Relaxed structures: WTiSeTe3

Hydrostatic pressure was applied to WTiSeTe3. The atoms and the lattice relaxed at each pressure.

WTiSeTe3 (P3m1), at 1 GPa, relaxed in rev-vdW-DF2 (VASP):
{"group": "P3m1", "cell": {"a": 3.557, "c": 13.288}, "sites": [["Se", "1b", "1/3", "2/3", 0.1232], ["Te", "1b", "1/3", "2/3", 0.3779], ["Te", "1c", "2/3", "1/3", 0.6182], ["Te", "1c", "2/3", "1/3", 0.8905], ["Ti", "1c", "2/3", "1/3", 0.2361], ["W", "1b", "1/3", "2/3", 0.7541]]}

WTiSeTe3 (P3m1), at 2 GPa, relaxed in rev-vdW-DF2 (VASP):
{"group": "P3m1", "cell": {"a": 3.54, "c": 13.139}, "sites": [["Se", "1b", "1/3", "2/3", 0.1217], ["Te", "1b", "1/3", "2/3", 0.3792], ["Te", "1c", "2/3", "1/3", 0.6165], ["Te", "1c", "2/3", "1/3", 0.8923], ["Ti", "1c", "2/3", "1/3", 0.2362], ["W", "1b", "1/3", "2/3", 0.7542]]}

WTiSeTe3 (P3m1), at 3 GPa, relaxed in rev-vdW-DF2 (VASP):
{"group": "P3m1", "cell": {"a": 3.525, "c": 13.022}, "sites": [["Se", "1b", "1/3", "2/3", 0.1206], ["Te", "1b", "1/3", "2/3", 0.3802], ["Te", "1c", "2/3", "1/3", 0.615], ["Te", "1c", "2/3", "1/3", 0.8937], ["Ti", "1c", "2/3", "1/3", 0.2363], ["W", "1b", "1/3", "2/3", 0.7542]]}
